Computed properties of NbWAl (Cmcm)

This crystal was modelled from VWAl (Cmcm) by replacing V by Nb.

Method
We optimised the atoms and lattice with plane-wave r2SCAN, keeping the symmetry. For comparison we relaxed it with the hybrid HSE06.

Computing times, on virtual CPUs of a shared AMD EPYC server
Method | k-points | One run
r2SCAN | 12×9×12 | 72 s on 1 CPU
r2SCAN+SOC | 12×9×12 | 69 s on 2 CPUs
HSE06 | 10×7×10 | 29 s on 8 CPUs
One run is the wall time to compute the 6-atom cell from scratch, at fixed geometry with those k-points, plus any analysis of its bands, orbitals and charges, which differs between methods.

The plasma energy is the unscreened one, from the bands' slopes on the Fermi surface, which was sampled on a fine grid of its own, and not on the k-mesh. It is not the plasmon's energy, which is shifted by transitions between bands. Among metals that have been measured, Drude fits to optical data mostly come within 10% of such values for simple and noble metals. They are up to about 40% lower for transition metals and their compounds, and lower still for strongly correlated ones. The mean over directions is a root mean square. Spin-orbit coupling can matter with W: in tests on metals with 5d elements, it lowered the plasma energy by 5% typically and 17% at most. The resistivity is only the part that phonons cause in a perfect, ordered crystal, by the Boltzmann equation with harmonic phonons and no thermal expansion. In tests, half of 74 compounds measured 1.1 to 2 times r2SCAN's value, or 1.2 to 2.1 times PBEsol's, in part from their defects. A quarter measured more, carbides often several times as much, and a few about a third less than was computed. Spin-orbit coupling is left out, and can matter with W: in tests with Ta, W, Re, Ir and Pt, leaving it out put the resistivity 4 to 36% low. The mean over directions is the inverse of the mean conductivity, and is near a polycrystal's value. HSE06 tends to make a metal's bands too wide and its moments too large, so a GGA is often nearer to measurement.

Structure
The crystal is orthorhombic (Cmcm). Its primitive cell in extended XYZ format, in Å:
6
Lattice="3.3108 0 0 0 0 4.4215 1.6554 -6.6792 0" pbc="T T T"
Al 3.311 -3.305 3.316
Al 1.655 -3.374 1.105
Nb 1.655 -5.53 3.316
Nb 3.311 -1.149 1.105
W 1.655 -1.176 3.316
W 3.311 -5.504 1.105

Properties
Property | Method and value
Formation energy (eV/atom) | r2SCAN gives −0.133, HSE06 gives −0.145
Volume per atom (Å³) | r2SCAN gives 16.30, HSE06 gives 16.18
Resistivity from phonons at 300 K (mean over directions), in μΩ cm | r2SCAN gives 16.0
Drude plasma energy (mean over directions), in eV | r2SCAN gives 4.48

It has no band gap in r2SCAN, and the states at the Fermi level are mainly W d and Nb d. It has none in HSE06 either.

Stability
At 0 K, r2SCAN finds no imaginary vibration in a supercell of 288 atoms.